Relaxed structures: RbBi2

The amount of Cd in RbBi2 was varied, by putting it in place of one Bi atom in cells of 24 and 6 atoms. In each cell the atoms and the lattice relaxed.

Cd substituting for Bi in RbBi2 (Fd-3m), 6.25% Cd, relaxed in r2SCAN (VASP):
{"group": "R-3m", "cell": {"a": 13.617, "c": 16.484}, "sites": [["Bi", "9d", 0, 0.5, 0.5], ["Bi", "18f", 0, 0.2494, 0], ["Bi", "18h", 0.0843, 0.1687, 0.6613], ["Cd", "3b", 0, 0, 0.5], ["Rb", "6c", 0, 0, 0.1301], ["Rb", "18h", 0.0029, 0.5015, 0.8766]]}

Cd substituting for Bi in RbBi2 (Fd-3m), 6.25% Cd, relaxed in PBE (GPAW):
{"group": "R-3m", "cell": {"a": 13.704, "c": 16.666}, "sites": [["Bi", "9d", 0, 0.5, 0.5], ["Bi", "18f", 0, 0.249, 0], ["Bi", "18h", 0.0843, 0.1686, 0.6625], ["Cd", "3b", 0, 0, 0.5], ["Rb", "6c", 0, 0, 0.1298], ["Rb", "18h", 0.0016, 0.5008, 0.8762]]}

Cd substituting for Bi in RbBi2 (Fd-3m), 25% Cd, relaxed in r2SCAN (VASP):
{"group": "R-3m", "cell": {"a": 6.91, "c": 15.312}, "sites": [["Bi", "9d", 0, 0.5, 0.5], ["Cd", "3a", 0, 0, 0], ["Rb", "6c", 0, 0, 0.3773]]}

Cd substituting for Bi in RbBi2 (Fd-3m), 25% Cd, relaxed in PBE (GPAW):
{"group": "R-3m", "cell": {"a": 6.948, "c": 15.591}, "sites": [["Bi", "9d", 0, 0.5, 0.5], ["Cd", "3a", 0, 0, 0], ["Rb", "6c", 0, 0, 0.3762]]}
